Relaxed structures: BN

Biaxial strain was applied to BN in the (0001) plane. Positive strain is tensile. The atoms and the rest of the lattice relaxed, so that the only stress is the imposed one.

BN (P63/mmc), -0.5% biaxial strain in the (0001) plane, relaxed in rVV10 (doubtful):
{"group": "P6_3/mmc", "cell": {"a": 2.503, "c": 6.685}, "sites": [["B", "2b", 0, 0, 0.25], ["N", "2d", "1/3", "2/3", 0.75]]}

BN (P63/mmc), +0.5% biaxial strain in the (0001) plane, relaxed in rVV10 (doubtful):
{"group": "P6_3/mmc", "cell": {"a": 2.528, "c": 6.696}, "sites": [["B", "2b", 0, 0, 0.25], ["N", "2d", "1/3", "2/3", 0.75]]}

BN (P63/mmc), +1% biaxial strain in the (0001) plane, other dimensions held, relaxed in rVV10 (doubtful):
{"group": "P6_3/mmc", "cell": {"a": 2.541, "c": 6.69}, "sites": [["B", "2b", 0, 0, 0.25], ["N", "2d", "1/3", "2/3", 0.75]]}
